Monoclinic ZrSn3S4Te4 from first principles

ZrSn3S4Te4 was built from TiSn3S4Te4 (C2; itself made from SnS2 by substitution) by replacing Ti by Zr.

How was it computed?
The geometry is from PBEsol (GPAW, 550 eV cutoff) under symmetry constraints. Single-point runs followed with r2SCAN (VASP). Values from the machine-learned potential MACE-MPA-0 follow a separate relaxation.

Computing times, on virtual CPUs of a shared AMD EPYC server
Method | k-points | One run
PBEsol (GPAW) | 5×5×5 | 4 min on 8 CPUs
r2SCAN (VASP) | 5×5×5 | not given
HSE06 (VASP) | 3×3×3 | not given
MACE-MPA-0 | n/a | under 1 s on 1 CPU
One run is the wall time to compute the 12-atom cell from scratch, at fixed geometry with those k-points, plus any analysis of its bands, orbitals and charges, which differs between methods.

The formation energy's elemental references include the S8 molecule. The density of states is a broadened average over interpolated bands, and can be 20% or more from the value at the Fermi level itself.

Where are the atoms?
The crystal is monoclinic (C2). Its primitive cell in POSCAR format:
ZrSn3S4Te4
1.0
3.3775 -3.8642 5.6297
3.3775 3.8642 5.6297
-7.569 0 -0.1051
S Zr Sn Te
4 1 3 4
Direct
0.3959 0.6445 0.2645
0.8477 0.6035 0.7104
0.3965 0.1523 0.2896
0.3555 0.6041 0.7355
0.5767 0.4233 0.5
0.1242 0.3571 0.4964
0.608 0.392 0
0.6429 0.8758 0.5036
0.8976 0.6271 0.2201
0.8666 0.0845 0.2484
0.9155 0.1334 0.7516
0.3729 0.1024 0.7799

What is known of its stability?
At 0 K, MACE-MPA-0 finds no imaginary vibration at the zone centre.

What does the calculation predict?
Formation energy (eV/atom): PBEsol gives −0.485, MACE-MPA-0 gives −0.495
Volume per atom (Å³): PBEsol gives 27.21, MACE-MPA-0 gives 29.48
Bulk modulus (GPa): MACE-MPA-0 gives 25
Density of states within 0.4 eV of E_F (states/eV per atom): PBEsol gives 0.37, r2SCAN gives 0.31

It has no band gap in PBEsol.